Relaxed structures: SrO

The outermost plane of Sr on both faces of a (001) film of SrO was replaced by Mn, Co or Cd. The film has 10 atoms in its cell. They relaxed, at the in-plane lattice that an earlier step gave it.

A (001) film of SrO, about 13 Å thick, relaxed in PBEsol (VASP):
10
Lattice="3.6303 0 0 0 3.6303 0 0 0 23.2681" pbc="T T F"
Sr 1.815 1.815 6.53
O 0 0 6.589
O 1.815 1.815 9.039
Sr 0 0 9.064
O 0 0 11.634
Sr 1.815 1.815 11.634
Sr 0 0 14.204
O 1.815 1.815 14.229
O 0 0 16.679
Sr 1.815 1.815 16.738

A (001) film of SrO, about 13 Å thick, with Mn for the outermost Sr, spin-polarized, relaxed in PBEsol (VASP):
10
Lattice="3.6303 0 0 0 3.6303 0 0 0 23.2076" pbc="T T F"
O 0 0 6.698
Mn 1.815 1.815 6.864
O 1.815 1.815 8.948
Sr 0 0 9
O 0 0 11.604
Sr 1.815 1.815 11.604
Sr 0 0 14.207
O 1.815 1.815 14.26
Mn 1.815 1.815 16.343
O 0 0 16.509

A (001) film of SrO, about 13 Å thick, with Co for the outermost Sr, spin-polarized, relaxed in PBEsol (VASP):
10
Lattice="3.6303 0 0 0 3.6303 0 0 0 23.2076" pbc="T T F"
O 0 0 6.737
Co 1.815 1.815 7.004
Sr 0 0 9.003
O 1.815 1.815 8.975
O 0 0 11.604
Sr 1.815 1.815 11.604
Sr 0 0 14.205
O 1.815 1.815 14.233
Co 1.815 1.815 16.203
O 0 0 16.471

A (001) film of SrO, about 13 Å thick, with Cd for the outermost Sr, relaxed in PBEsol (VASP):
10
Lattice="3.6303 0 0 0 3.6303 0 0 0 23.2076" pbc="T T F"
O 0 0 6.603
Cd 1.815 1.815 6.703
Sr 0 0 9.004
O 1.815 1.815 9.042
O 0 0 11.604
Sr 1.815 1.815 11.604
Sr 0 0 14.204
O 1.815 1.815 14.166
Cd 1.815 1.815 16.505
O 0 0 16.604
